Relaxed structures: MoSiC2

In MoSiC2, every Mo atom was replaced by V or W. Each began in the structure of MoSiC2, and the atoms and the lattice relaxed within its symmetry.

VSiC2 (P3m1), held on the lattice of MoSiC2, relaxed in PBEsol (GPAW):
{"group": "P3m1", "cell": {"a": 3.1, "c": 10.977}, "sites": [["C", "1a", 0, 0, 0.2367], ["C", "1b", "1/3", "2/3", 0.4977], ["C", "1b", "1/3", "2/3", 0.9984], ["C", "1c", "2/3", "1/3", 0.7584], ["Si", "1a", 0, 0, 0.0578], ["Si", "1b", "1/3", "2/3", 0.816], ["V", "1b", "1/3", "2/3", 0.3148], ["V", "1c", "2/3", "1/3", 0.5682]]}
